Relaxed structures: Ba6MoWO12

Biaxial strain was applied to Ba6MoWO12 in the (10-10) plane. Positive strain is tensile. Indices refer to the conventional cell of the ordered crystal (R-3). The atoms and the rest of the lattice relaxed, so that the only stress is the imposed one.

Ba6MoWO12 (R-3), -2% biaxial strain in the (10-10) plane, relaxed in HSE06 (VASP):
{"group": "P-1", "cell": {"a": 7.058, "b": 7.063, "c": 7.224, "alpha": 93.2, "beta": 93.12, "gamma": 90.87}, "sites": [["Ba", "2i", 0.0642, 0.5606, 0.7524], ["Ba", "2i", 0.2448, 0.9373, 0.4374], ["Ba", "2i", 0.4345, 0.2462, 0.9353], ["Mo", "1h", 0.5, 0.5, 0.5], ["O", "2i", 0.0496, 0.9282, 0.7456], ["O", "2i", 0.0645, 0.26, 0.9586], ["O", "2i", 0.2398, 0.559, 0.4378], ["O", "2i", 0.2618, 0.9589, 0.0754], ["O", "2i", 0.4329, 0.2435, 0.5535], ["O", "2i", 0.4531, 0.5697, 0.7554], ["W", "1a", 0, 0, 0]]}

Ba6MoWO12 (R-3), -2% biaxial strain in the (10-10) plane, relaxed in PBEsol (VASP):
{"group": "P-1", "cell": {"a": 7.021, "b": 7.026, "c": 7.191, "alpha": 93.33, "beta": 93.25, "gamma": 90.95}, "sites": [["Ba", "2i", 0.0664, 0.561, 0.7529], ["Ba", "2i", 0.244, 0.9359, 0.4367], ["Ba", "2i", 0.4335, 0.2458, 0.933], ["Mo", "1h", 0.5, 0.5, 0.5], ["O", "2i", 0.0505, 0.9275, 0.7432], ["O", "2i", 0.0645, 0.2627, 0.9585], ["O", "2i", 0.237, 0.5599, 0.4369], ["O", "2i", 0.2647, 0.9598, 0.0769], ["O", "2i", 0.4321, 0.2408, 0.5553], ["O", "2i", 0.4521, 0.5712, 0.758], ["W", "1a", 0, 0, 0]]}

Ba6MoWO12 (R-3), -2% biaxial strain in the (10-10) plane, relaxed in r2SCAN (VASP):
{"group": "P-1", "cell": {"a": 7.077, "b": 7.08, "c": 7.253, "alpha": 93.31, "beta": 93.25, "gamma": 90.99}, "sites": [["Ba", "2i", 0.0657, 0.56, 0.7529], ["Ba", "2i", 0.244, 0.9367, 0.4378], ["Ba", "2i", 0.4347, 0.2456, 0.9336], ["Mo", "1h", 0.5, 0.5, 0.5], ["O", "2i", 0.0509, 0.9283, 0.7453], ["O", "2i", 0.0642, 0.261, 0.9588], ["O", "2i", 0.2389, 0.5594, 0.4366], ["O", "2i", 0.2625, 0.9597, 0.0767], ["O", "2i", 0.4314, 0.2428, 0.5554], ["O", "2i", 0.4528, 0.5722, 0.756], ["W", "1a", 0, 0, 0]]}

Ba6MoWO12 (R-3), -1% biaxial strain in the (10-10) plane, relaxed in HSE06 (VASP):
{"group": "P-1", "cell": {"a": 7.108, "b": 7.108, "c": 7.191, "alpha": 92.39, "beta": 92.39, "gamma": 91.27}, "sites": [["Ba", "2i", 0.0624, 0.5619, 0.7523], ["Ba", "2i", 0.2464, 0.9379, 0.4373], ["Ba", "2i", 0.4359, 0.2471, 0.9371], ["Mo", "1h", 0.5, 0.5, 0.5], ["O", "2i", 0.0469, 0.9296, 0.7439], ["O", "2i", 0.0671, 0.2589, 0.9571], ["O", "2i", 0.2418, 0.5571, 0.4363], ["O", "2i", 0.2597, 0.9568, 0.0722], ["O", "2i", 0.4338, 0.2436, 0.5542], ["O", "2i", 0.4491, 0.5674, 0.7558], ["W", "1a", 0, 0, 0]]}

Ba6MoWO12 (R-3), -1% biaxial strain in the (10-10) plane, relaxed in PBEsol (VASP):
{"group": "P-1", "cell": {"a": 7.07, "b": 7.07, "c": 7.156, "alpha": 92.51, "beta": 92.5, "gamma": 91.36}, "sites": [["Ba", "2i", 0.0644, 0.5624, 0.7526], ["Ba", "2i", 0.2459, 0.9365, 0.4366], ["Ba", "2i", 0.4351, 0.2467, 0.9351], ["Mo", "1h", 0.5, 0.5, 0.5], ["O", "2i", 0.0475, 0.9289, 0.7414], ["O", "2i", 0.0675, 0.2617, 0.9571], ["O", "2i", 0.2391, 0.5581, 0.4352], ["O", "2i", 0.2625, 0.9572, 0.0734], ["O", "2i", 0.4328, 0.2409, 0.5559], ["O", "2i", 0.4479, 0.5689, 0.7583], ["W", "1a", 0, 0, 0]]}

Ba6MoWO12 (R-3), -1% biaxial strain in the (10-10) plane, relaxed in r2SCAN (VASP):
{"group": "P-1", "cell": {"a": 7.127, "b": 7.127, "c": 7.215, "alpha": 92.5, "beta": 92.5, "gamma": 91.38}, "sites": [["Ba", "2i", 0.0627, 0.7542, 0.5623], ["Ba", "2i", 0.2467, 0.4363, 0.9359], ["Ba", "2i", 0.4386, 0.9364, 0.2473], ["Mo", "1h", 0.5, 0.5, 0.5], ["O", "2i", 0.0428, 0.7396, 0.9271], ["O", "2i", 0.0704, 0.9524, 0.2566], ["O", "2i", 0.2429, 0.4321, 0.5558], ["O", "2i", 0.2597, 0.0671, 0.9572], ["O", "2i", 0.4302, 0.5517, 0.2437], ["O", "2i", 0.4423, 0.759, 0.5654], ["W", "1a", 0, 0, 0]]}

Ba6MoWO12 (R-3), +1% biaxial strain in the (10-10) plane, relaxed in HSE06 (VASP):
{"group": "P-1", "cell": {"a": 7.125, "b": 7.206, "c": 7.209, "alpha": 91.99, "beta": 90.93, "gamma": 90.88}, "sites": [["Ba", "2i", 0.0595, 0.562, 0.7514], ["Ba", "2i", 0.2481, 0.9398, 0.4364], ["Ba", "2i", 0.4368, 0.2492, 0.9404], ["Mo", "1h", 0.5, 0.5, 0.5], ["O", "2i", 0.0466, 0.9292, 0.7435], ["O", "2i", 0.0663, 0.2558, 0.9545], ["O", "2i", 0.2432, 0.5586, 0.4372], ["O", "2i", 0.2593, 0.9572, 0.0681], ["O", "2i", 0.4337, 0.2457, 0.5525], ["O", "2i", 0.4445, 0.5638, 0.756], ["W", "1a", 0, 0, 0]]}

Ba6MoWO12 (R-3), +1% biaxial strain in the (10-10) plane, relaxed in PBEsol (VASP):
{"group": "P-1", "cell": {"a": 7.083, "b": 7.166, "c": 7.17, "alpha": 92.1, "beta": 91.02, "gamma": 90.96}, "sites": [["Ba", "2i", 0.0606, 0.5624, 0.7517], ["Ba", "2i", 0.2478, 0.9386, 0.4357], ["Ba", "2i", 0.4362, 0.2491, 0.9385], ["Mo", "1h", 0.5, 0.5, 0.5], ["O", "2i", 0.0468, 0.9281, 0.7409], ["O", "2i", 0.0666, 0.2585, 0.9539], ["O", "2i", 0.2405, 0.5603, 0.436], ["O", "2i", 0.2622, 0.9576, 0.0689], ["O", "2i", 0.4321, 0.2431, 0.5544], ["O", "2i", 0.4433, 0.5655, 0.7586], ["W", "1a", 0, 0, 0]]}

Ba6MoWO12 (R-3), +1% biaxial strain in the (10-10) plane, relaxed in r2SCAN (VASP):
{"group": "P-1", "cell": {"a": 7.138, "b": 7.225, "c": 7.229, "alpha": 92.1, "beta": 91.02, "gamma": 90.96}, "sites": [["Ba", "2i", 0.0599, 0.5613, 0.7517], ["Ba", "2i", 0.2477, 0.9393, 0.4367], ["Ba", "2i", 0.4373, 0.249, 0.9392], ["Mo", "1h", 0.5, 0.5, 0.5], ["O", "2i", 0.0469, 0.9287, 0.7429], ["O", "2i", 0.066, 0.2566, 0.9539], ["O", "2i", 0.2424, 0.5601, 0.4354], ["O", "2i", 0.2603, 0.9578, 0.0685], ["O", "2i", 0.4313, 0.2452, 0.5541], ["O", "2i", 0.4437, 0.5662, 0.7566], ["W", "1a", 0, 0, 0]]}

Ba6MoWO12 (R-3), +2% biaxial strain in the (10-10) plane, relaxed in HSE06 (VASP):
{"group": "P-1", "cell": {"a": 7.095, "b": 7.253, "c": 7.262, "alpha": 92.33, "beta": 90.26, "gamma": 90.12}, "sites": [["Ba", "2i", 0.058, 0.5612, 0.7508], ["Ba", "2i", 0.2483, 0.9402, 0.4359], ["Ba", "2i", 0.4363, 0.2503, 0.9428], ["Mo", "1h", 0.5, 0.5, 0.5], ["O", "2i", 0.0485, 0.928, 0.7448], ["O", "2i", 0.0637, 0.2541, 0.954], ["O", "2i", 0.2426, 0.562, 0.4395], ["O", "2i", 0.2607, 0.9587, 0.0671], ["O", "2i", 0.433, 0.2473, 0.5495], ["O", "2i", 0.4436, 0.5619, 0.7558], ["W", "1a", 0, 0, 0]]}

Ba6MoWO12 (R-3), +2% biaxial strain in the (10-10) plane, relaxed in PBEsol (VASP):
{"group": "P-1", "cell": {"a": 7.05, "b": 7.213, "c": 7.223, "alpha": 92.45, "beta": 90.33, "gamma": 90.17}, "sites": [["Ba", "2i", 0.0588, 0.5614, 0.751], ["Ba", "2i", 0.248, 0.9393, 0.4351], ["Ba", "2i", 0.4358, 0.2504, 0.9405], ["Mo", "1h", 0.5, 0.5, 0.5], ["O", "2i", 0.0488, 0.9264, 0.7421], ["O", "2i", 0.0637, 0.2567, 0.953], ["O", "2i", 0.2397, 0.564, 0.4383], ["O", "2i", 0.2638, 0.9595, 0.0679], ["O", "2i", 0.4311, 0.2449, 0.5521], ["O", "2i", 0.4426, 0.5642, 0.7583], ["W", "1a", 0, 0, 0]]}

Ba6MoWO12 (R-3), +2% biaxial strain in the (10-10) plane, relaxed in r2SCAN (VASP):
{"group": "P-1", "cell": {"a": 7.104, "b": 7.272, "c": 7.282, "alpha": 92.45, "beta": 90.33, "gamma": 90.17}, "sites": [["Ba", "2i", 0.058, 0.5604, 0.751], ["Ba", "2i", 0.2479, 0.94, 0.4362], ["Ba", "2i", 0.4369, 0.2503, 0.9411], ["Mo", "1h", 0.5, 0.5, 0.5], ["O", "2i", 0.0489, 0.927, 0.7442], ["O", "2i", 0.0628, 0.2549, 0.9529], ["O", "2i", 0.2417, 0.564, 0.4379], ["O", "2i", 0.2619, 0.9598, 0.0674], ["O", "2i", 0.43, 0.247, 0.5517], ["O", "2i", 0.4432, 0.5648, 0.7563], ["W", "1a", 0, 0, 0]]}

Ba6MoWO12 (R-3), +2% biaxial strain in the (10-10) plane, other dimensions held, relaxed in HSE06 (VASP):
{"group": "P-1", "cell": {"a": 7.202, "b": 7.276, "c": 7.276, "alpha": 92.04, "beta": 90.89, "gamma": 90.89}, "sites": [["Ba", "2i", 0.0602, 0.7516, 0.5635], ["Ba", "2i", 0.2478, 0.4351, 0.9392], ["Ba", "2i", 0.4353, 0.9412, 0.2487], ["Mo", "1h", 0.5, 0.5, 0.5], ["O", "2i", 0.0459, 0.7449, 0.9297], ["O", "2i", 0.0666, 0.9552, 0.254], ["O", "2i", 0.2439, 0.4403, 0.5559], ["O", "2i", 0.2573, 0.0674, 0.9568], ["O", "2i", 0.4379, 0.5497, 0.2459], ["O", "2i", 0.4457, 0.7557, 0.5598], ["W", "1a", 0, 0, 0]]}

Ba6MoWO12 (R-3), +2% biaxial strain in the (10-10) plane, other dimensions held, relaxed in PBEsol (VASP):
{"group": "P-1", "cell": {"a": 7.164, "b": 7.237, "c": 7.237, "alpha": 92.14, "beta": 90.99, "gamma": 90.99}, "sites": [["Ba", "2i", 0.0615, 0.752, 0.5637], ["Ba", "2i", 0.2474, 0.4347, 0.938], ["Ba", "2i", 0.435, 0.9391, 0.2484], ["Mo", "1h", 0.5, 0.5, 0.5], ["O", "2i", 0.0461, 0.7423, 0.9285], ["O", "2i", 0.0673, 0.9547, 0.2567], ["O", "2i", 0.2412, 0.439, 0.5576], ["O", "2i", 0.26, 0.0684, 0.9569], ["O", "2i", 0.4363, 0.5519, 0.2433], ["O", "2i", 0.4444, 0.7583, 0.5617], ["W", "1a", 0, 0, 0]]}

Ba6MoWO12 (R-3), +2% biaxial strain in the (10-10) plane, other dimensions held, relaxed in r2SCAN (VASP):
{"group": "P-1", "cell": {"a": 7.222, "b": 7.296, "c": 7.296, "alpha": 92.14, "beta": 91.0, "gamma": 91.0}, "sites": [["Ba", "2i", 0.0609, 0.752, 0.563], ["Ba", "2i", 0.2473, 0.4354, 0.9386], ["Ba", "2i", 0.4357, 0.9397, 0.2484], ["Mo", "1h", 0.5, 0.5, 0.5], ["O", "2i", 0.046, 0.7443, 0.929], ["O", "2i", 0.0665, 0.9545, 0.2548], ["O", "2i", 0.2431, 0.4385, 0.5571], ["O", "2i", 0.258, 0.0677, 0.957], ["O", "2i", 0.4356, 0.5512, 0.2452], ["O", "2i", 0.4451, 0.7564, 0.5621], ["W", "1a", 0, 0, 0]]}
